Orthorhombic MoRu2Pd from first principles

This crystal was built from MoRu2Ir (Pmm2; itself made from Ru by substitution) by replacing Ir by Pd.

The geometry is from PBEsol (420 eV cutoff) under symmetry constraints. Values from the machine-learned potential PET-MAD-S 1.6 follow a separate relaxation.

Computing times, on virtual CPUs of a shared Intel Xeon (Granite Rapids) server
Method | k-points | One run
PBEsol | 15×9×9 | 97 s on 1 CPU
r2SCAN | 15×9×9 | 1.7 min on 1 CPU
PET-MAD-S 1.6 | n/a | under 1 s on 1 CPU
One run is the wall time to compute the 4-atom cell from scratch, at fixed geometry with those k-points, plus any analysis of its bands, orbitals and charges, which differs between methods.

The plasma energy is the unscreened one, from the bands' slopes on the Fermi surface, which was sampled on a fine grid of its own, and not on the k-mesh. It is not the plasmon's energy, which is shifted by transitions between bands. Among metals that have been measured, Drude fits to optical data mostly come within 10% of such values for simple and noble metals. They are up to about 40% lower for transition metals and their compounds, and lower still for strongly correlated ones. The mean over directions is a root mean square. The resistivity is only the part that phonons cause in a perfect, ordered crystal, by the Boltzmann equation with harmonic phonons and no thermal expansion. In tests, half of 39 compounds measured 1.2 to 2 times PBEsol's, in part from their defects. A third measured more, carbides often several times as much, and a few somewhat less. The mean over directions is the inverse of the mean conductivity, and is near a polycrystal's value.

The crystal is orthorhombic (Pmm2). Its primitive cell in POSCAR format:
MoRu2Pd
1.0
2.7297 0 0
0 4.3156 0
0 0 4.7571
Mo Ru Pd
1 2 1
Direct
0.5 0.5 0.1587
0.5 0 0.8368
0 0 0.3367
0 0.5 0.6677

Property | PBEsol | PET-MAD-S 1.6
Formation energy (eV/atom) | 0.011 | 0.046
Volume per atom (Å³) | 14.01 | 14.23
Resistivity from phonons at 300 K (mean over directions), in μΩ cm | 16.5 | n/a
Drude plasma energy (mean over directions), in eV | 5.71 | n/a

It has no band gap in PBEsol.

A sample of this composition has been made, with a cell that fits P63/mmc (quoted by Naito et al., 1988).

At 0 K, PBEsol finds no imaginary vibration in a supercell of 144 atoms.